Relaxed structures: LiAgF2

In LiAgF2, one Ag atom in 9 was replaced by Ni, Cd or Pb. All runs used one cell of 36 atoms, in which the atoms and the lattice relaxed.

LiAgF2 (P3m1), relaxed in PBE (VASP):
{"group": "P3m1", "cell": {"a": 3.145, "c": 6.264}, "sites": [["Ag", "1c", "2/3", "1/3", 0.832], ["F", "1b", "1/3", "2/3", 0.0771], ["F", "1c", "2/3", "1/3", 0.4739], ["Li", "1b", "1/3", "2/3", 0.3669]]}

Ni substituting for Ag in LiAgF2 (P3m1), 1 in 9, spin-polarized, relaxed in PBE (VASP):
{"group": "R3m", "cell": {"a": 9.474, "c": 18.595}, "sites": [["Ag", "3a", 0, 0, 0.283], ["Ag", "3a", 0, 0, 0.9427], ["Ag", "18c", 0.0018, 0.3166, 0.9445], ["F", "3a", 0, 0, 0.0661], ["F", "3a", 0, 0, 0.4043], ["F", "3a", 0, 0, 0.7094], ["F", "9b", 0.2013, 0.1006, 0.5403], ["F", "9b", 0.2171, 0.1086, 0.1979], ["F", "9b", 0.2185, 0.1092, 0.8558], ["F", "18c", 0.003, 0.3339, 0.0666], ["Li", "9b", 0.2204, 0.1102, 0.1001], ["Li", "9b", 0.2214, 0.4427, 0.4257], ["Li", "9b", 0.222, 0.111, 0.4389], ["Ni", "3a", 0, 0, 0.6019]]}

Cd substituting for Ag in LiAgF2 (P3m1), 1 in 9, relaxed in PBE (VASP):
{"group": "R3m", "cell": {"a": 9.493, "c": 18.805}, "sites": [["Ag", "3a", 0, 0, 0.2805], ["Ag", "3a", 0, 0, 0.9444], ["Ag", "18c", 0.0043, 0.3247, 0.9452], ["Cd", "3a", 0, 0, 0.6005], ["F", "3a", 0, 0, 0.0656], ["F", "3a", 0, 0, 0.4018], ["F", "3a", 0, 0, 0.7218], ["F", "9b", 0.22, 0.11, 0.1975], ["F", "9b", 0.2206, 0.1103, 0.8606], ["F", "9b", 0.2208, 0.1104, 0.5326], ["F", "18c", 0.0001, 0.334, 0.7328], ["Li", "9b", 0.2212, 0.4424, 0.1002], ["Li", "9b", 0.2213, 0.1106, 0.1005], ["Li", "9b", 0.2219, 0.4438, 0.4308]]}

Pb substituting for Ag in LiAgF2 (P3m1), 1 in 9, relaxed in PBE (VASP):
{"group": "R3m", "cell": {"a": 9.587, "c": 18.922}, "sites": [["Ag", "3a", 0, 0, 0.2712], ["Ag", "3a", 0, 0, 0.9386], ["Ag", "18c", 0.0303, 0.3593, 0.9457], ["F", "3a", 0, 0, 0.0596], ["F", "3a", 0, 0, 0.4031], ["F", "3a", 0, 0, 0.7491], ["F", "9b", 0.2099, 0.4199, 0.542], ["F", "9b", 0.2146, 0.1073, 0.528], ["F", "9b", 0.219, 0.4381, 0.8544], ["F", "18c", 0.0044, 0.3353, 0.3984], ["Li", "9b", 0.2215, 0.1108, 0.4286], ["Li", "9b", 0.2216, 0.4432, 0.4429], ["Li", "9b", 0.2221, 0.1111, 0.0922], ["Pb", "3a", 0, 0, 0.6004]]}
